LaCe2SnO (P4/mmm)

LaCe2SnO was built from La3SnO (Pm-3m) by replacing 66.7% of the La by Gd in an ordered pattern, then replacing Gd by Ce.

Method
PBEsol: plane-wave DFT (VASP), gave the structure
HSE06: hybrid DFT (our DFT code), relaxed for itself
SevenNet-0: machine-learned potential, relaxed for itself
r2SCAN: meta-GGA DFT (our DFT code), relaxed for itself

Computing times, on virtual CPUs of a shared AMD EPYC server
Method | k-points | One run
PBEsol (VASP) | 8×8×7 | not given
r2SCAN (our DFT code) | 8×8×7 | 44 s on 2 CPUs
HSE06 (our DFT code) | 7×7×6 | 4.3 min on 16 CPUs
HSE06 (VASP) | 6×6×6 | not given
SevenNet-0 | n/a | under 1 s on 1 CPU
One run is the wall time to compute the 5-atom cell from scratch, at fixed geometry with those k-points, plus any analysis of its bands, orbitals and charges, which differs between methods. HSE06 (VASP) takes its exact exchange from every second k-point along each axis.

PBEsol: Without U the 4f levels lie too near the Fermi level. HSE06: An open 4f shell can settle in one of several states, which need not be the lowest. r2SCAN: Without U the 4f levels lie too near the Fermi level. HSE06 tends to make a metal's bands too wide and its moments too large, so a GGA is often nearer to measurement. The density of states is a broadened average over interpolated bands, and can be 20% or more from the value at the Fermi level itself. The spins were started parallel, and another order may lie lower. A review of the runs doubts the formation energy from HSE06 (our DFT code) and HSE06 (VASP), as the reference from which the result counts may be unsound.

Structure
The crystal is tetragonal (P4/mmm). Its primitive cell in extended XYZ format, in Å:
5
Lattice="4.8114 0 0 0 4.8114 0 0 0 4.9864" pbc="T T T"
O 2.406 2.406 2.493
Sn 0 0 0
Ce 0 2.406 2.493
Ce 2.406 0 2.493
La 2.406 2.406 0

Stability
At 0 K, r2SCAN finds no imaginary vibration at the zone centre.

Properties
Formation energy (eV/atom): PBEsol gives −1.516, SevenNet-0 gives −1.517
Spin moment per atom (μB): PBEsol gives 0.31, HSE06 gives 0.55, r2SCAN gives 0.51
Volume per atom (Å³): PBEsol gives 23.09, SevenNet-0 gives 24.41
Bulk modulus (GPa): SevenNet-0 gives 69
Density of states at E_F (states/eV per atom): PBEsol gives 2.14, HSE06 gives 0.71, r2SCAN gives 1.32
Shear modulus (GPa): SevenNet-0 gives 21

It has no band gap in PBEsol, and the states at the Fermi level are mainly Ce f. It has none in HSE06 either. r2SCAN-L in the program VASP has no result, as it failed a test of convergence. OFR2 in the program VASP has no result, as it failed a test of convergence.